Relaxed structures: NiAl

The amount of Hf in NiAl was varied, by putting it in place of one Al atom in cells of 64, 32 and 16 atoms. In each cell the atoms and the lattice relaxed.

NiAl (Pm-3m), relaxed in r2SCAN+rVV10+SOC (our DFT code):
{"group": "Pm-3m", "cell": {"a": 2.857}, "sites": [["Al", "1b", 0.5, 0.5, 0.5], ["Ni", "1a", 0, 0, 0]]}

Hf substituting for Al in NiAl (Pm-3m), 3.12% Hf, relaxed in r2SCAN (our DFT code):
{"group": "Im-3m", "cell": {"a": 11.499}, "sites": [["Al", "6b", 0, 0, 0.5], ["Al", "8c", 0.25, 0.25, 0.25], ["Al", "12d", 0, 0.25, 0.5], ["Al", "12e", 0, 0, 0.2542], ["Al", "24h", 0, 0.2497, 0.2497], ["Hf", "2a", 0, 0, 0], ["Ni", "16f", 0.1281, 0.1281, 0.1281], ["Ni", "48k", 0.1237, 0.3744, 0.3744]]}

Hf substituting for Al in NiAl (Pm-3m), 3.12% Hf, relaxed in PBEsol (our DFT code):
{"group": "Im-3m", "cell": {"a": 11.492}, "sites": [["Al", "6b", 0, 0, 0.5], ["Al", "8c", 0.25, 0.25, 0.25], ["Al", "12d", 0, 0.25, 0.5], ["Al", "12e", 0, 0, 0.2537], ["Al", "24h", 0, 0.2498, 0.2498], ["Hf", "2a", 0, 0, 0], ["Ni", "16f", 0.1281, 0.1281, 0.1281], ["Ni", "48k", 0.1238, 0.3745, 0.3745]]}

Hf substituting for Al in NiAl (Pm-3m), 3.12% Hf, relaxed in BEEF-vdW (VASP):
{"group": "Im-3m", "cell": {"a": 11.64}, "sites": [["Al", "6b", 0, 0, 0.5], ["Al", "8c", 0.25, 0.25, 0.25], ["Al", "12d", 0, 0.25, 0.5], ["Al", "12e", 0, 0, 0.2537], ["Al", "24h", 0, 0.2497, 0.2497], ["Hf", "2a", 0, 0, 0], ["Ni", "16f", 0.1282, 0.1282, 0.1282], ["Ni", "48k", 0.1236, 0.3744, 0.3744]]}

Hf substituting for Al in NiAl (Pm-3m), 3.12% Hf, relaxed in r2SCAN+rVV10+SOC (our DFT code):
{"group": "Im-3m", "cell": {"a": 11.473}, "sites": [["Al", "6b", 0, 0, 0.5], ["Al", "8c", 0.25, 0.25, 0.25], ["Al", "12d", 0, 0.25, 0.5], ["Al", "12e", 0, 0, 0.2541], ["Al", "24h", 0, 0.2497, 0.2497], ["Hf", "2a", 0, 0, 0], ["Ni", "16f", 0.128, 0.128, 0.128], ["Ni", "48k", 0.1237, 0.3744, 0.3744]]}

Hf substituting for Al in NiAl (Pm-3m), 3.12% Hf, relaxed in HSE06 (our DFT code):
{"group": "Im-3m", "cell": {"a": 11.507}, "sites": [["Al", "6b", 0, 0, 0.5], ["Al", "8c", 0.25, 0.25, 0.25], ["Al", "12d", 0, 0.25, 0.5], ["Al", "12e", 0, 0, 0.2546], ["Al", "24h", 0, 0.2493, 0.2493], ["Hf", "2a", 0, 0, 0], ["Ni", "16f", 0.1282, 0.1282, 0.1282], ["Ni", "48k", 0.1233, 0.3743, 0.3743]]}

Hf substituting for Al in NiAl (Pm-3m), 6.25% Hf, relaxed in r2SCAN (our DFT code):
{"group": "Fm-3m", "cell": {"a": 11.548}, "sites": [["Al", "4a", 0, 0, 0], ["Al", "8c", 0.25, 0.25, 0.25], ["Al", "24d", 0, 0.25, 0.25], ["Al", "24e", 0, 0, 0.2455], ["Hf", "4b", 0, 0, 0.5], ["Ni", "32f", 0.1256, 0.1256, 0.1256], ["Ni", "32f", 0.1276, 0.1276, 0.3724]]}

Hf substituting for Al in NiAl (Pm-3m), 6.25% Hf, relaxed in PBEsol (our DFT code):
{"group": "Fm-3m", "cell": {"a": 11.539}, "sites": [["Al", "4a", 0, 0, 0], ["Al", "8c", 0.25, 0.25, 0.25], ["Al", "24d", 0, 0.25, 0.25], ["Al", "24e", 0, 0, 0.2459], ["Hf", "4b", 0, 0, 0.5], ["Ni", "32f", 0.1256, 0.1256, 0.1256], ["Ni", "32f", 0.1276, 0.1276, 0.3724]]}

Hf substituting for Al in NiAl (Pm-3m), 6.25% Hf, relaxed in BEEF-vdW (VASP):
{"group": "Fm-3m", "cell": {"a": 11.689}, "sites": [["Al", "4a", 0, 0, 0], ["Al", "8c", 0.25, 0.25, 0.25], ["Al", "24d", 0, 0.25, 0.25], ["Al", "24e", 0, 0, 0.246], ["Hf", "4b", 0, 0, 0.5], ["Ni", "32f", 0.1255, 0.1255, 0.1255], ["Ni", "32f", 0.1277, 0.1277, 0.3723]]}

Hf substituting for Al in NiAl (Pm-3m), 6.25% Hf, relaxed in r2SCAN+rVV10+SOC (our DFT code):
{"group": "Fm-3m", "cell": {"a": 11.521}, "sites": [["Al", "4a", 0, 0, 0], ["Al", "8c", 0.25, 0.25, 0.25], ["Al", "24d", 0, 0.25, 0.25], ["Al", "24e", 0, 0, 0.2456], ["Hf", "4b", 0, 0, 0.5], ["Ni", "32f", 0.1257, 0.1257, 0.1257], ["Ni", "32f", 0.1275, 0.1275, 0.3725]]}

Hf substituting for Al in NiAl (Pm-3m), 6.25% Hf, relaxed in HSE06 (our DFT code):
{"group": "Fm-3m", "cell": {"a": 11.558}, "sites": [["Al", "4a", 0, 0, 0], ["Al", "8c", 0.25, 0.25, 0.25], ["Al", "24d", 0, 0.25, 0.25], ["Al", "24e", 0, 0, 0.2445], ["Hf", "4b", 0, 0, 0.5], ["Ni", "32f", 0.1259, 0.1259, 0.1259], ["Ni", "32f", 0.1275, 0.1275, 0.3725]]}

Hf substituting for Al in NiAl (Pm-3m), 12.5% Hf, relaxed in r2SCAN (our DFT code):
{"group": "Pm-3m", "cell": {"a": 5.821}, "sites": [["Al", "1b", 0.5, 0.5, 0.5], ["Al", "3c", 0, 0.5, 0.5], ["Al", "3d", 0, 0, 0.5], ["Hf", "1a", 0, 0, 0], ["Ni", "8g", 0.2557, 0.2557, 0.2557]]}

Hf substituting for Al in NiAl (Pm-3m), 12.5% Hf, relaxed in PBEsol (our DFT code):
{"group": "Pm-3m", "cell": {"a": 5.815}, "sites": [["Al", "1b", 0.5, 0.5, 0.5], ["Al", "3c", 0, 0.5, 0.5], ["Al", "3d", 0, 0, 0.5], ["Hf", "1a", 0, 0, 0], ["Ni", "8g", 0.2556, 0.2556, 0.2556]]}

Hf substituting for Al in NiAl (Pm-3m), 12.5% Hf, relaxed in BEEF-vdW (VASP):
{"group": "Pm-3m", "cell": {"a": 5.891}, "sites": [["Al", "1b", 0.5, 0.5, 0.5], ["Al", "3c", 0, 0.5, 0.5], ["Al", "3d", 0, 0, 0.5], ["Hf", "1a", 0, 0, 0], ["Ni", "8g", 0.2556, 0.2556, 0.2556]]}

Hf substituting for Al in NiAl (Pm-3m), 12.5% Hf, relaxed in r2SCAN+rVV10+SOC (our DFT code):
{"group": "Pm-3m", "cell": {"a": 5.807}, "sites": [["Al", "1b", 0.5, 0.5, 0.5], ["Al", "3c", 0, 0.5, 0.5], ["Al", "3d", 0, 0, 0.5], ["Hf", "1a", 0, 0, 0], ["Ni", "8g", 0.2555, 0.2555, 0.2555]]}

Hf substituting for Al in NiAl (Pm-3m), 12.5% Hf, relaxed in HSE06 (our DFT code):
{"group": "Pm-3m", "cell": {"a": 5.829}, "sites": [["Al", "1b", 0.5, 0.5, 0.5], ["Al", "3c", 0, 0.5, 0.5], ["Al", "3d", 0, 0, 0.5], ["Hf", "1a", 0, 0, 0], ["Ni", "8g", 0.2556, 0.2556, 0.2556]]}

Hf substituting for Al in NiAl (Pm-3m), 12.5% Hf, relaxed in AM05 (SIESTA):
{"group": "Pm-3m", "cell": {"a": 5.818}, "sites": [["Al", "1b", 0.5, 0.5, 0.5], ["Al", "3c", 0, 0.5, 0.5], ["Al", "3d", 0, 0, 0.5], ["Hf", "1a", 0, 0, 0], ["Ni", "8g", 0.255, 0.255, 0.255]]}
